Relaxed structures: InGaO3

Films of InGaO3 with (001) faces were cut to different thicknesses. Each has the bulk's composition, and bare surfaces. Indices refer to the conventional cell of the ordered crystal (C2/m). The in-plane lattice was held at the bulk's, and all atoms relaxed.

The (001) surface of InGaO3 (C2/m), 5.9 Å film, relaxed in PBEsol:
10
Lattice="3.2302 0 0 -1.6151 6.499 0 0 0 18.0737" pbc="T T F"
O 0 1.796 6.587
O 0 5.619 7.044
Ga 0 0.146 7.33
In 0 3.516 7.613
O 1.615 3.642 8.874
O 0 0.396 9.2
In 1.615 0.522 10.461
Ga 1.615 3.892 10.744
O 0 4.918 11.03
O 1.615 2.242 11.487

The (001) surface of InGaO3 (C2/m), 17.7 Å film, relaxed in PBEsol:
30
Lattice="3.2302 0 0 -1.6151 6.499 0 0 0 29.8517" pbc="T T F"
O 0 1.69 6.579
O 0 5.61 7.27
In 0 3.468 7.495
Ga 0 0.171 7.572
O 1.615 3.343 8.754
O 0 0.562 9.417
Ga 1.615 3.984 10.462
O 0 4.848 10.653
In 1.615 0.49 10.768
O 1.615 2.535 11.633
O 0 0.324 12.335
In 0 2.391 13.165
O 0 4.542 13.45
Ga 1.615 5.479 13.646
O 1.615 2.038 14.458
O 1.615 6.039 15.394
Ga 1.615 2.598 16.206
O 0 3.535 16.402
In 0 5.686 16.687
O 1.615 1.253 17.516
O 1.615 5.542 18.218
In 0 1.087 19.083
O 0 3.228 19.199
Ga 1.615 4.093 19.39
O 1.615 1.016 20.434
O 1.615 4.734 21.097
Ga 1.615 1.407 22.279
In 0 4.609 22.356
O 0 2.467 22.582
O 0 6.386 23.273
